Trigonal Bi2PbSnO6 from first principles

This crystal was modelled from La2PbSnO6 (R-3; itself made from LaAlO3 by substitution) by replacing La by Bi.

PBEsol: plane-wave DFT (VASP), gave the structure
HSEsol: hybrid DFT (VASP), at the PBEsol geometry
MACE-MPA-0: machine-learned potential, relaxed for itself
LAK: meta-GGA DFT (VASP), at the PBEsol geometry

Computing times, on virtual CPUs of a shared server
Method | k-points | One run
PBEsol (VASP) | 5×5×5 | 3 min on 2 CPUs
LAK (VASP) | 5×5×5 | 6.2 min on 1 CPU
HSEsol (VASP) | 3×3×3 | 13 min on 2 CPUs
MACE-MPA-0 | n/a | under 1 s on 1 CPU
One run is the wall time to compute the 10-atom cell from scratch, at fixed geometry with those k-points, plus any analysis of its bands, orbitals and charges, which differs between methods.

The HSEsol k-mesh misses a band edge, which was reached by a step of 0.71 eV along the PBEsol bands. Spin-orbit coupling is left out of the properties listed below, though the crystal holds Bi and Pb.

Band gap (eV): PBEsol gives 1.59, HSEsol gives 2.62, LAK gives 1.96
Formation energy (eV/atom): PBEsol gives −1.344, MACE-MPA-0 gives −1.431
Volume per atom (Å³): PBEsol gives 16.24, MACE-MPA-0 gives 17.08
Bulk modulus (GPa): MACE-MPA-0 gives 69
Harmonic-mean electron mass (m_e): PBEsol gives 0.693, LAK gives 0.616
Highest TO phonon at Γ (cm⁻¹): MACE-MPA-0 gives 559

In PBEsol the gap is indirect; the valence edge is mainly O p; the conduction edge is mainly O p, Bi p and Bi s.

At 0 K, local-orbital LDA in the program CP2K finds no imaginary vibration at the zone centre.

The crystal is trigonal, R-3 (No. 148, hexagonal axes), with a = 6.242 Å, c = 14.435 Å. Its sites are O 18f (0.2414, 0.2609, 0.0956); Sn 3a (0, 0, 0); Bi 6c (0, 0, 0.2113); Pb 3b (0, 0, 1/2). Sn has 6 O at 2.09 Å; Bi has 6 O at 2.29 to 2.49 Å; Pb has 6 O at 2.52 Å.